Relaxed structures: Cu3VSe2Te2

One point defect at a time was put into Cu3VSe2Te2: Cu vacancy (site 1 of 2); V-on-Te antisite; Cu-on-Te antisite. The perfect cell has 32 atoms. Its lattice was held, and the atoms relaxed.

A neutral Cu vacancy (site 1 of 2) in Cu3VSe2Te2 (Cmm2), 32-atom cell, relaxed in r2SCAN:
{"group": "Fmm2", "cell": {"a": 16.01, "b": 16.541, "c": 11.466}, "sites": [["Cu", "4a", 0, 0, 0.5029], ["Cu", "8b", 0.25, 0.25, 0.0003], ["Cu", "16e", 0.1228, 0.1256, 0.7584], ["Cu", "16e", 0.1253, 0.1229, 0.259], ["Se", "8c", 0, 0.1118, 0.875], ["Se", "8c", 0, 0.1165, 0.3764], ["Se", "16e", 0.249, 0.1345, 0.8729], ["Te", "8d", 0.1231, 0, 0.1243], ["Te", "8d", 0.1318, 0, 0.6275], ["Te", "16e", 0.1195, 0.2487, 0.1277], ["V", "4a", 0, 0, 0.2597], ["V", "4a", 0, 0, 0.7562], ["V", "8b", 0.25, 0.25, 0.2558]]}

A neutral Cu vacancy (site 1 of 2) in Cu3VSe2Te2 (Cmm2), 32-atom cell, relaxed in PBEsol:
{"group": "Fmm2", "cell": {"a": 15.758, "b": 16.294, "c": 11.287}, "sites": [["Cu", "4a", 0, 0, 0.5032], ["Cu", "8b", 0.25, 0.25, 0.0002], ["Cu", "16e", 0.1225, 0.1255, 0.7596], ["Cu", "16e", 0.1251, 0.1227, 0.2578], ["Se", "8c", 0, 0.1117, 0.88], ["Se", "8c", 0, 0.1182, 0.3781], ["Se", "16e", 0.2493, 0.1326, 0.8746], ["Te", "8d", 0.1231, 0, 0.1193], ["Te", "8d", 0.1342, 0, 0.6262], ["Te", "16e", 0.1172, 0.2491, 0.126], ["V", "4a", 0, 0, 0.2597], ["V", "4a", 0, 0, 0.756], ["V", "8b", 0.25, 0.25, 0.2556]]}

A neutral V-on-Te antisite in Cu3VSe2Te2 (Cmm2), 32-atom cell, spin-polarized, relaxed in r2SCAN:
32
Lattice="-8.0049 0 5.7332 8.0049 0 5.7332 0 8.2706 -5.7332" pbc="T T T"
Se 0.027 6.376 -4.298
Te -1.905 4.145 -1.462
Te 1.913 4.066 -1.448
Cu -3.994 4.18 -0.002
Se 0.027 1.895 1.436
Se -4.006 2.232 1.43
Se 3.999 6.039 1.43
Se -0.035 6.359 1.433
Se 3.988 2.189 1.481
Se -4.017 6.082 1.481
Cu -1.999 2.073 2.741
Cu 1.984 6.159 2.675
Cu 6.006 6.198 2.741
V -0.041 0 2.809
Cu 1.984 2.08 2.817
V -3.999 4.138 2.802
V 4.006 4.133 2.802
Cu -6.021 6.19 2.817
Cu -2.007 6.211 2.794
V -5.675 0 4.227
Te -2.213 0 4.244
Te 2.025 0 4.318
Te 5.954 0 4.311
Te -1.905 4.125 4.271
Te 1.913 4.205 4.286
Cu -7.916 0 5.696
Cu -0.11 0 5.71
Cu -3.994 4.091 5.732
Se -0.035 1.911 7.167
Cu 1.984 2.112 8.408
Cu -2.007 2.06 8.528
V 0.061 0 8.556

A neutral V-on-Te antisite in Cu3VSe2Te2 (Cmm2), 32-atom cell, spin-polarized, relaxed in PBEsol:
32
Lattice="-7.8792 0 5.6437 7.8792 0 5.6437 0 8.1469 -5.6437" pbc="T T T"
Se 0.03 6.26 -4.268
Te 1.842 3.997 -1.405
Te -1.845 4.088 -1.42
Cu -3.937 4.125 -0.001
Se 0.03 1.887 1.375
Se 3.919 2.119 1.44
Se -3.951 2.172 1.382
Se -3.96 6.028 1.44
Se 3.928 5.975 1.382
Se -0.037 6.245 1.398
Cu -1.968 2.044 2.684
Cu 1.959 6.113 2.668
Cu 5.911 6.103 2.684
V -0.055 0 2.759
Cu 1.944 2.052 2.777
V -3.944 4.077 2.759
V 3.935 4.07 2.759
Cu -5.936 6.095 2.777
Cu -1.978 6.123 2.757
V -5.495 0 4.177
Te -2.242 0 4.186
Te -1.845 4.059 4.224
Te 1.842 4.15 4.239
Te 2.008 0 4.276
Te 5.85 0 4.278
Cu -7.706 0 5.564
Cu -0.136 0 5.621
Cu -3.937 4.022 5.643
Se -0.037 1.902 7.042
Cu 1.959 2.034 8.312
V 0.07 0 8.431
Cu -1.978 2.024 8.401

A neutral Cu-on-Te antisite in Cu3VSe2Te2 (Cmm2), 32-atom cell, spin-polarized, relaxed in r2SCAN:
32
Lattice="-8.0049 0 5.7332 8.0049 0 5.7332 0 8.2706 -5.7332" pbc="T T T"
Se 0.046 6.369 -4.319
Te -1.896 4.159 -1.457
Cu -3.988 4.148 0.001
Se 0.046 1.902 1.414
Se -3.991 2.202 1.432
Se 4.014 6.069 1.432
Se 4 2.231 1.485
Se -4.005 6.04 1.485
Se -0.024 6.361 1.461
Cu -1.971 2.064 2.73
Cu 2.026 6.215 2.72
Cu 6.034 6.207 2.73
V 0.007 0 2.785
Cu 1.996 2.099 2.804
V -3.989 4.106 2.809
V 4.016 4.165 2.809
Cu -6.009 6.172 2.804
Cu -2.023 6.21 2.822
Te -2.124 0 4.237
Te 2.077 0 4.288
Te 5.863 0 4.342
Te -6.083 4.058 4.287
Te -1.896 4.111 4.276
Te 1.921 4.213 4.287
Cu -0.033 0 5.7
Cu -3.988 4.122 5.734
Se -0.024 1.91 7.194
V -0.045 0 8.536
Cu 2.026 2.056 8.453
Cu -2.023 2.061 8.555
Cu 1.988 0 9.875
Cu 0.048 0 11.421

A neutral Cu-on-Te antisite in Cu3VSe2Te2 (Cmm2), 32-atom cell, spin-polarized, relaxed in PBEsol:
32
Lattice="-7.8792 0 5.6437 7.8792 0 5.6437 0 8.1469 -5.6437" pbc="T T T"
Se 0.047 6.252 -4.277
Te 1.851 3.988 -1.407
Te -1.836 4.103 -1.413
Cu -3.931 4.097 0.002
Se 0.047 1.894 1.366
Se -3.933 2.147 1.38
Se 3.934 2.159 1.447
Se -3.945 5.988 1.447
Se 3.946 6 1.38
Se -0.03 6.248 1.419
V -0.008 0 2.747
Cu -1.944 2.033 2.679
Cu 1.992 6.14 2.682
Cu 5.935 6.114 2.679
Cu 1.959 2.066 2.771
V -3.931 4.046 2.764
V 3.948 4.1 2.764
Cu -5.92 6.08 2.771
Cu -1.984 6.114 2.776
Te -2.156 0 4.185
Te -1.836 4.044 4.23
Te 1.851 4.159 4.236
Te 2.059 0 4.257
Te 5.772 0 4.288
Cu -7.778 0 5.576
Cu -0.069 0 5.62
Cu -3.931 4.05 5.645
Se -0.03 1.899 7.063
Cu 1.992 2.007 8.325
V -0.012 0 8.43
Cu -1.984 2.033 8.42
Cu 2.045 0 9.732
